Computed properties of Pb3CdSnTe5 (Cm)

The starting structure is that of Pb4SnTe5 (R-3m), with 1/4 of the Pb replaced by Cd in one ordered arrangement.

The geometry is from HSE06 (our DFT code, 420 eV cutoff) under symmetry constraints. Single-point runs followed with r2SCAN+SOC (our DFT code). Values from r2SCAN (our DFT code) and the machine-learned potential PET-OMat-S follow a separate relaxation.

Computing times, on virtual CPUs of a shared AMD EPYC server
Method | k-points | One run
HSE06 (our DFT code) | 6×6×2 | 2.8 min on 4 CPUs
HSE06 (VASP) | 4×4×1 | not given
r2SCAN (our DFT code) | 6×6×2 | 2.5 min on 1 CPU
r2SCAN+SOC (our DFT code) | 6×6×2 | 2.4 min on 4 CPUs
HISS (our DFT code) | 4×4×1 | 96 s on 2 CPUs
PET-OMat-S | n/a | under 1 s on 1 CPU
One run is the wall time to compute the 10-atom cell from scratch, at fixed geometry with those k-points, plus any analysis of its bands, orbitals and charges, which differs between methods. Semilocal runs correct the energies, forces and stresses of HSE06 (VASP) and HISS (our DFT code) for a coarse k-mesh, and a single run's time leaves them out.

To within 0.02 Å, the relaxed crystal has the higher symmetry R3m. In a test of crystals so near a higher symmetry, about one in twenty had stopped over 1 meV per atom short of its minimum.

The crystal is monoclinic (Cm). Its primitive cell in fractional coordinates:
a, b, c = 4.524, 4.524, 18.622 Å; α, β, γ = 96.98°, 96.98°, 60°
Cd 0.7997 0.7997 0.399
Sn 0.001 0.001 0.0032
Te 0.3016 0.3016 0.9048
Te 0.4957 0.4957 0.4874
Te 0.8989 0.8989 0.6966
Te 0.7002 0.7002 0.1006
Te 0.1035 0.1035 0.3103
Pb 0.4017 0.4017 0.2052
Pb 0.1976 0.1976 0.5927
Pb 0.6 0.6 0.8002

Cd has 6 Te at 3.08 Å; Sn has 6 Te at 3.17 to 3.18 Å.

Property | Method and value
Band gap (eV) | HSE06 gives 0.69, r2SCAN gives 0.51, r2SCAN+SOC gives 0.22
Formation energy (eV/atom) | HSE06 gives −0.412, r2SCAN gives −0.435, PET-OMat-S gives −0.362
Volume per atom (Å³) | HSE06 gives 32.69, r2SCAN gives 32.91, PET-OMat-S gives 33.59
Bulk modulus (GPa) | PET-OMat-S gives 38
Harmonic-mean hole mass (m_e) | r2SCAN gives 0.19
Shear modulus (GPa) | PET-OMat-S gives 11

In HSE06 the gap is indirect; the valence edge is mainly Te p.

At 0 K, PBEsol in our DFT code finds no imaginary vibration at the zone centre.